Relaxed structures: YScInN3

One point defect at a time was put into YScInN3: Sc-on-Y antisite; In vacancy. The perfect cell has 30 atoms. Its lattice was held, and the atoms relaxed.

A neutral Sc-on-Y antisite in YScInN3 (Imm2), 30-atom cell, relaxed in PBEsol (Quantum ESPRESSO):
30
Lattice="-4.9599 -2.3453 -4.9076 -4.9599 -2.3453 4.9076 -6.6131 4.6905 0" pbc="T T T"
Y -9.925 -0.006 -3.282
Y -6.608 0.006 -3.282
N -6.625 -2.337 -3.154
N -9.908 2.337 -3.154
Sc -8.289 -2.379 -1.657
Sc -8.243 2.379 -1.657
Sc -4.96 -2.345 -1.59
N -11.578 -0.002 -1.624
N -8.266 0 -1.622
N -4.955 0.002 -1.624
N -9.916 -2.345 -0.092
N -6.617 2.345 -0.092
N -6.554 -2.358 -0.033
In -13.209 0.011 -0.015
In -9.923 0.018 -0.022
In -6.609 -0.018 -0.022
In -3.324 -0.011 -0.015
N -9.979 2.358 -0.033
Y -8.246 -2.349 1.613
Sc -4.96 -2.345 1.637
Y -8.287 2.349 1.613
N -4.959 -0.073 1.741
N -11.574 0.073 1.741
N -8.266 0 1.752
N -6.565 -2.352 3.235
N -9.968 2.352 3.235
Sc -9.924 0.033 3.259
Sc -6.609 -0.033 3.259
N -8.266 0 4.819
In -4.96 -2.345 4.879

A neutral In vacancy in YScInN3 (Imm2), 30-atom cell, spin-polarized, relaxed in PBEsol (Quantum ESPRESSO):
29
Lattice="-4.9599 -2.3453 -4.9076 -4.9599 -2.3453 4.9076 -6.6131 4.6905 0" pbc="T T T"
Y -9.929 0.043 -3.305
Y -6.604 -0.043 -3.305
N -6.706 -2.34 -3.031
N -9.827 2.34 -3.031
Sc -4.96 -2.345 -1.652
Sc -8.319 -2.374 -1.627
N -4.952 -0.059 -1.625
N -8.266 0 -1.644
N -11.581 0.059 -1.625
Sc -8.214 2.374 -1.627
N -6.634 -2.361 -0.07
N -9.952 -2.199 -0.109
N -6.581 2.199 -0.109
N -9.899 2.361 -0.07
In -13.313 0.005 -0.036
In -9.933 0.028 -0.026
In -6.6 -0.028 -0.026
In -3.22 -0.005 -0.036
Y -8.323 -2.394 1.58
Y -8.21 2.394 1.58
Y -4.96 -2.345 1.663
N -11.552 0.002 1.776
N -8.266 0 1.769
N -4.98 -0.002 1.776
N -6.677 -2.321 3.188
N -9.856 2.321 3.188
Sc -6.605 -0.054 3.271
Sc -9.928 0.054 3.271
N -8.266 0 4.822
